Computed properties of HfZr3In2 (P-3m1)

This crystal was built from Zr2In (P63/mmc) by replacing 25% of the Zr by Hf in an ordered pattern.

r2SCAN: meta-GGA DFT (our DFT code), gave the structure
HSE06: hybrid DFT (our DFT code), relaxed for itself
PBEsol: plane-wave DFT (our DFT code), relaxed for itself
PET-OMAD-S: machine-learned potential, relaxed for itself

Computing times, on virtual CPUs of a shared AMD EPYC server
Method | k-points | One run
r2SCAN (our DFT code) | 8×8×6 | 45 s on 1 CPU
PBEsol (our DFT code) | 8×8×6 | 23 s on 1 CPU
revTPSS (VASP) | 8×8×6 | not given
HSE06 (our DFT code) | 7×7×5 | 47 s on 4 CPUs
PET-OMAD-S | n/a | under 1 s on 1 CPU
One run is the wall time to compute the 6-atom cell from scratch, at fixed geometry with those k-points, plus any analysis of its bands, orbitals and charges, which differs between methods.

HSE06 tends to make a metal's bands too wide and its moments too large, so a GGA is often nearer to measurement. The density of states is a broadened average over interpolated bands, and can be 20% or more from the value at the Fermi level itself.

The crystal is trigonal (P-3m1). Its primitive cell in POSCAR format:
HfZr3In2
1.0
5.0455 0 0
-2.5228 4.3696 0
0 0 6.0335
Hf Zr In
1 3 2
Direct
0 0 0
0 0 0.5
0.3333 0.6667 0.2476
0.6667 0.3333 0.7524
0.3333 0.6667 0.7495
0.6667 0.3333 0.2505

Property | r2SCAN | HSE06 | PBEsol | PET-OMAD-S
Formation energy (eV/atom) | −0.306 | −0.274 | −0.271 | −0.280
Volume per atom (Å³) | 22.17 | 22.15 | 21.47 | 21.48
Bulk modulus (GPa) | n/a | 107 | 110 | 102
Density of states within 0.4 eV of E_F (states/eV per atom) | 0.96 | 0.77 | 1.02 | n/a
Shear modulus (GPa) | n/a | 53 | 51 | 46
Debye temperature from elasticity (K) | n/a | 294 | 288 | 275

It has no band gap in r2SCAN, and the states at the Fermi level are mainly Zr d and Hf d. It has none in HSE06 either.

At 0 K, r2SCAN finds no imaginary vibration at the zone centre.